Relaxed structures: ZrTa2C3

Films of ZrTa2C3 with (001) faces were cut to different thicknesses. Each has the bulk's composition, and bare surfaces. The in-plane lattice was held at the bulk's, and all atoms relaxed.

The (001) surface of ZrTa2C3 (I4/mmm), 6.8 Å film, relaxed in PBEsol (GPAW):
6
Lattice="3.1905 0 0 0 3.1905 0 0 0 17.5924" pbc="T T F"
C 0 0 6.464
Ta 1.595 1.595 6.686
Zr 0 0 8.796
C 1.595 1.595 8.796
Ta 1.595 1.595 10.907
C 0 0 11.128

The (001) surface of ZrTa2C3 (I4/mmm), 13.5 Å film, relaxed in PBEsol (GPAW):
12
Lattice="3.1905 0 0 0 3.1905 0 0 0 24.353" pbc="T T F"
C 0 0 6.475
Ta 1.595 1.595 6.675
Zr 0 0 8.829
C 1.595 1.595 8.768
Ta 1.595 1.595 11.033
C 0 0 11.099
Ta 0 0 13.32
C 1.595 1.595 13.254
Zr 1.595 1.595 15.524
C 0 0 15.585
Ta 0 0 17.678
C 1.595 1.595 17.878

The (001) surface of ZrTa2C3 (I4/mmm), 20.3 Å film, relaxed in PBEsol (GPAW):
18
Lattice="3.1905 0 0 0 3.1905 0 0 0 31.1136" pbc="T T F"
C 0 0 6.479
Ta 1.595 1.595 6.673
Zr 0 0 8.833
C 1.595 1.595 8.761
Ta 1.595 1.595 11.043
C 0 0 11.099
Ta 0 0 13.312
C 1.595 1.595 13.26
C 0 0 15.557
Zr 1.595 1.595 15.557
Ta 0 0 17.801
C 1.595 1.595 17.854
C 0 0 20.015
Ta 1.595 1.595 20.071
Zr 0 0 22.281
C 1.595 1.595 22.353
Ta 1.595 1.595 24.441
C 0 0 24.635
